Tetragonal TbNi4As2 from first principles

The starting structure is Materials Project mp-1103784.

Method
VASP relaxed the atoms and the lattice in PBE, with PBE PAW potentials (Ni_pv, As, Tb_3), a 520 eV cutoff, Gaussian smearing of 0.1 eV and 4×4×7 k-points along the computed cell's own vectors. The spins are collinear and spin–orbit coupling is left out, so no moment has an orbital part. An atom's moment is the part within a sphere round it, so the atoms' moments needn't add up to the cell's.

Computing times, on virtual CPUs of a shared server
Method | k-points | Work | Runs | Total CPU time
PBE (VASP) | 4×4×7 | 1 cell of 14 atoms, relaxed | 5 | 4.7 h
A total includes any relaxation, mostly from another method's geometry, and further runs for band edges, spin states, other properties or references, whose cells and meshes can differ.

The 4f electrons of Tb are frozen in the core, as in Tb³⁺, so no computed moment includes theirs. By Hund's rules the free ion has 9 μB, from spin and orbit together, and a crystal's field can lower that. The PBE formation energy is against the pure elements, each relaxed by the same method, and has no fitted corrections. In a test on known compounds, such values lay typically 0.05 eV per atom from measured enthalpies, and over 0.18 in one case of ten. It doesn't show whether the crystal is stable against other compounds.

Results
Net spin moment of the 14-atom cell, without the 4f electrons of Tb: PBE gives 0.00 μB
Formation energy: PBE gives −0.627 eV/atom
Volume: PBE gives 14.18 Å³ per atom

In PBE the state given has no atom with a moment of 0.1 μB or more, and no gap or one of under 0.1 eV. Its spins started with sizes of 1.5 μB on Ni. The crystal was first relaxed from a start with parallel spins, and two other patterns of signs were then tried at that geometry. Both ended with much the same moments as the first. An order that wasn't tried may lie lower. The relaxation kept the symmetry of the atoms and their starting spins. Any distortions of under 0.02 Å were then averaged out.

Structure
The crystal is tetragonal (P42/mnm). Its 14-atom cell in fractional coordinates:
a, b, c = 7.244, 7.244, 3.782 Å; α, β, γ = 90°, 90°, 90°
Ni 0.5885 0.1535 0.5
Ni 0.4115 0.8465 0.5
Ni 0.0885 0.3465 0
Ni 0.9115 0.6535 0
Ni 0.1535 0.5885 0.5
Ni 0.8465 0.4115 0.5
Ni 0.3465 0.0885 0
Ni 0.6535 0.9115 0
As 0.7184 0.7184 0.5
As 0.2816 0.2816 0.5
As 0.2184 0.7816 0
As 0.7816 0.2184 0
Tb 0.5 0.5 0
Tb 0 0 0.5

Spin moments in μB, without the 4f electrons of Tb, in the same order of atoms:
PBE: 0.00 0.00 0.00 0.00 0.00 0.00 0.00 0.00 0.00 0.00 0.00 0.00 0.00 0.00